Orthorhombic Cs2Pb2Cl5Br from first principles

The starting structure is a calculated one, made by putting other elements into a structure from the Materials Project or the Crystallography Open Database and relaxing it with the learned potential PET-OMat.

How was it computed?
We optimised the atoms and lattice with plane-wave r2SCAN in our DFT code, keeping the symmetry. We then ran the hybrid HSE06 (our DFT code) on the result. For comparison we relaxed it with PBEsol (our DFT code).

Computing times, on virtual CPUs of a shared AMD EPYC server
Method | k-points | One run
r2SCAN (our DFT code) | 5×3×3 | 50 s on 1 CPU
PBEsol (our DFT code) | 5×3×3 | 30 s on 1 CPU
r2SCAN+SOC (our DFT code) | 5×3×3 | 54 s on 2 CPUs
B3LYP (VASP) | 3×2×2 | not given
HSE06 (our DFT code) | 3×2×2 | 65 s on 1 CPU
One run is the wall time to compute the 10-atom cell from scratch, at fixed geometry with those k-points, plus any analysis of its bands, orbitals and charges, which differs between methods.

Spin-orbit coupling is left out of the properties listed below, though the crystal holds Pb. The formation energy's elemental references include the Br2 molecule.

Where are the atoms?
Orthorhombic, Amm2 (No. 38), with a = 5.745 Å, b = 11.440 Å, c = 11.147 Å
Cl 2b (1/2, 0, 0.6655), 4d (0, 0.2580, 0.2235), 4e (1/2, 0.3077, 0.4768)
Br 2b (1/2, 0, 0.2756)
Cs 2a (0, 0, 0.9998), 2a (0, 0, 0.4840)
Pb 4e (1/2, 0.2581, 0.2265)

Pb has 1 Br at 3.00 and 5 Cl at 2.85 to 2.88 Å.

What does the calculation predict?
Band gap (eV): r2SCAN gives 2.64, HSE06 gives 2.95, PBEsol gives 2.08
Formation energy (eV/atom): r2SCAN gives −1.752, PBEsol gives −1.544
Volume per atom (Å³): r2SCAN gives 36.63, PBEsol gives 35.39
Harmonic-mean electron mass (m_e): r2SCAN gives 0.327, PBEsol gives 0.296
Harmonic-mean hole mass (m_e): r2SCAN gives 0.27, PBEsol gives 0.25
Mean electronic permittivity: r2SCAN gives 3.56, PBEsol gives 4.02

In r2SCAN the gap is direct; the valence edge is mainly Cl p and Pb s; the conduction edge is mainly Pb p.

What is known of its stability?
At 0 K, r2SCAN finds a vibration that is very soft or unstable.